LuPdPb (P-62m)

This crystal was derived from LuNiPb (P-62m) by replacing Ni by Pd.

How was it computed?
The geometry is from r2SCAN (our DFT code, 500 eV cutoff) under symmetry constraints. Values from the hybrid HSE06 (our DFT code), PBEsol (our DFT code) and the machine-learned potential SevenNet-l3i5 follow a separate relaxation.

Computing times, on virtual CPUs of a shared Intel Xeon server
Method | k-points | One run
r2SCAN (our DFT code) | 5×5×9 | 3.4 min on 1 CPU
r2SCAN (VASP) | 5×5×9 | not given
PBEsol (our DFT code) | 5×5×9 | 2.8 min on 1 CPU
r2SCAN (our DFT code, second run) | 5×5×9 | 4.4 min on 2 CPUs
HSE06 (our DFT code) | 5×5×9 | 2.8 min on 12 CPUs
SevenNet-l3i5 | n/a | under 1 s on 1 CPU
One run is the wall time to compute the 9-atom cell from scratch, at fixed geometry with those k-points, plus any analysis of its bands, orbitals and charges, which differs between methods.

HSE06 tends to make a metal's bands too wide and its moments too large, so a GGA is often nearer to measurement. The density of states is a broadened average over interpolated bands, and can be 20% or more from the value at the Fermi level itself.

What does the calculation predict?
Property | r2SCAN | HSE06 | PBEsol | SevenNet-l3i5
Formation energy (eV/atom) | −0.746 | −0.853 | −0.691 | −0.684
Volume per atom (Å³) | 21.79 | 21.96 | 21.23 | 22.31
Bulk modulus (GPa) | n/a | n/a | n/a | 85
Density of states within 0.4 eV of E_F (states/eV per atom) | 0.36 | 0.31 | 0.36 | n/a

It has no band gap in r2SCAN. It has none in HSE06 either.

What is known of its stability?
At 0 K, SevenNet-l3i5 finds it unstable, with imaginary vibration in a supercell of 18 atoms (down to 31i cm⁻¹).

Where are the atoms?
Hexagonal, P-62m (No. 189), with a = 7.666 Å, c = 3.854 Å
Pd 1a (0, 0, 0), 2d (1/3, 2/3, 1/2)
Lu 3f (0, 0.6010, 0)
Pb 3g (0, 0.2681, 1/2)